Relaxed structures: ZnMoO4

In ZnMoO4, every Zn atom was replaced by Ca, Cu or Sr. Each began in the structure of ZnMoO4, and the atoms and the lattice relaxed within its symmetry.

ZnMoO4 (C2/c), relaxed in rVV10:
{"group": "C2/c", "cell": {"a": 6.52, "b": 12.667, "c": 4.801, "beta": 131.8}, "sites": [["Mo", "4e", 0, 0.4057, 0.25], ["O", "8f", 0.2266, 0.3224, 0.2649], ["O", "8f", 0.2274, 0.4551, 0.7498], ["Zn", "4e", 0, 0.1145, 0.75]]}

CaMoO4 (I41/a), relaxed in r2SCAN+rVV10:
{"group": "I4_1/a", "origin": 2, "cell": {"a": 5.202, "c": 11.304}, "sites": [["Ca", "4a", 0, 0.25, 0.125], ["Mo", "4b", 0, 0.25, 0.625], ["O", "16f", 0.1527, 0.0074, 0.7104]]}

CuMoO4 (C2/c), spin-polarized, relaxed in r2SCAN+rVV10:
{"group": "C2/c", "cell": {"a": 6.476, "b": 12.369, "c": 4.727, "beta": 132.81}, "sites": [["Cu", "4e", 0, 0.3801, 0.25], ["Mo", "4e", 0, 0.1595, 0.75], ["O", "8f", 0.2018, 0.0774, 0.7084], ["O", "8f", 0.2067, 0.2986, 0.7348]]}

SrMoO4 (I41/a), relaxed in r2SCAN+rVV10:
{"group": "I4_1/a", "origin": 2, "cell": {"a": 5.385, "c": 11.893}, "sites": [["Mo", "4b", 0, 0.25, 0.625], ["O", "16f", 0.1403, 0.0138, 0.7072], ["Sr", "4a", 0, 0.25, 0.125]]}

SrMoO4 (I41/a), relaxed in rVV10:
{"group": "I4_1/a", "origin": 2, "cell": {"a": 5.436, "c": 12.056}, "sites": [["Mo", "4b", 0, 0.25, 0.625], ["O", "16f", 0.139, 0.488, 0.707], ["Sr", "4a", 0, 0.25, 0.125]]}
